Relaxed structures: InGa4Sb5

In InGa4Sb5, every Ga atom was replaced by B or Al. Each began in the structure of InGa4Sb5, and the atoms and the lattice relaxed within its symmetry.

InAl4Sb5 (Cm), held on the lattice of InGa4Sb5, relaxed in PBEsol (Quantum ESPRESSO):
{"group": "Cm", "cell": {"a": 14.5, "b": 4.378, "c": 10.713, "beta": 119.51}, "sites": [["Al", "2a", 0.2027, 0, 0.8074], ["Al", "2a", 0.2976, 0.5, 0.1979], ["Al", "2a", 0.4027, 0, 0.6024], ["Al", "2a", 0.498, 0.5, 0.9931], ["In", "2a", 0.099, 0.5, 0.399], ["Sb", "2a", 0.0018, 0, 0.7476], ["Sb", "2a", 0.0971, 0.5, 0.1368], ["Sb", "2a", 0.2087, 0, 0.565], ["Sb", "2a", 0.3019, 0.5, 0.9531], ["Sb", "2a", 0.3904, 0, 0.3475]]}
